Relaxed structures: Zr2WCr2Mo

In Zr2WCr2Mo, every Zr atom was replaced by Ti or Hf. Each began in the structure of Zr2WCr2Mo, and the atoms and the lattice relaxed within its symmetry.

Zr2WCr2Mo (C2/m), relaxed in PBEsol (GPAW):
{"group": "C2/m", "cell": {"a": 8.947, "b": 5.125, "c": 5.252, "beta": 125.7}, "sites": [["Cr", "4f", 0.25, 0.25, 0.5], ["Mo", "2c", 0, 0, 0.5], ["W", "2a", 0, 0, 0], ["Zr", "4i", 0.1229, 0.5, 0.8726]]}

Zr2WCr2Mo (C2/m), relaxed in OFR2 (VASP):
{"group": "C2/m", "cell": {"a": 8.966, "b": 5.131, "c": 5.275, "beta": 125.79}, "sites": [["Cr", "4f", 0.25, 0.25, 0.5], ["Mo", "2c", 0, 0, 0.5], ["W", "2a", 0, 0, 0], ["Zr", "4i", 0.1226, 0.5, 0.8724]]}

Ti2WCr2Mo (C2/m), relaxed in PBEsol (GPAW):
{"group": "C2/m", "cell": {"a": 8.682, "b": 4.903, "c": 5.153, "beta": 125.83}, "sites": [["Cr", "4f", 0.25, 0.25, 0.5], ["Mo", "2c", 0, 0, 0.5], ["Ti", "4i", 0.1233, 0.5, 0.8732], ["W", "2a", 0, 0, 0]]}

Ti2WCr2Mo (C2/m), relaxed in OFR2 (VASP):
{"group": "C2/m", "cell": {"a": 8.699, "b": 4.898, "c": 5.178, "beta": 125.94}, "sites": [["Cr", "4f", 0.25, 0.25, 0.5], ["Mo", "2c", 0, 0, 0.5], ["Ti", "4i", 0.1232, 0.5, 0.8731], ["W", "2a", 0, 0, 0]]}

Hf2WCr2Mo (C2/m), relaxed in PBEsol (GPAW):
{"group": "C2/m", "cell": {"a": 8.903, "b": 5.097, "c": 5.23, "beta": 125.7}, "sites": [["Cr", "4f", 0.25, 0.25, 0.5], ["Hf", "4i", 0.1229, 0.5, 0.8726], ["Mo", "2c", 0, 0, 0.5], ["W", "2a", 0, 0, 0]]}

Hf2WCr2Mo (C2/m), relaxed in OFR2 (VASP):
{"group": "C2/m", "cell": {"a": 8.904, "b": 5.086, "c": 5.248, "beta": 125.79}, "sites": [["Cr", "4f", 0.25, 0.25, 0.5], ["Hf", "4i", 0.1227, 0.5, 0.8724], ["Mo", "2c", 0, 0, 0.5], ["W", "2a", 0, 0, 0]]}

Ti2WCr2Mo (C2/m), held on the lattice of Zr2WCr2Mo, relaxed in r2SCAN (VASP):
{"group": "C2/m", "cell": {"a": 9.015, "b": 5.163, "c": 5.302, "beta": 125.79}, "sites": [["Cr", "4f", 0.25, 0.25, 0.5], ["Mo", "2c", 0, 0, 0.5], ["Ti", "4i", 0.1233, 0.5, 0.8736], ["W", "2a", 0, 0, 0]]}

Ti2WCr2Mo (C2/m), held on the lattice of Zr2WCr2Mo, relaxed in PBEsol (GPAW):
{"group": "C2/m", "cell": {"a": 8.947, "b": 5.125, "c": 5.252, "beta": 125.7}, "sites": [["Cr", "4f", 0.25, 0.25, 0.5], ["Mo", "2c", 0, 0, 0.5], ["Ti", "4i", 0.1235, 0.5, 0.8737], ["W", "2a", 0, 0, 0]]}

Ti2WCr2Mo (C2/m), held on the lattice of Zr2WCr2Mo, relaxed in OFR2 (VASP):
{"group": "C2/m", "cell": {"a": 8.967, "b": 5.131, "c": 5.276, "beta": 125.8}, "sites": [["Cr", "4f", 0.25, 0.25, 0.5], ["Mo", "2c", 0, 0, 0.5], ["Ti", "4i", 0.1233, 0.5, 0.8735], ["W", "2a", 0, 0, 0]]}
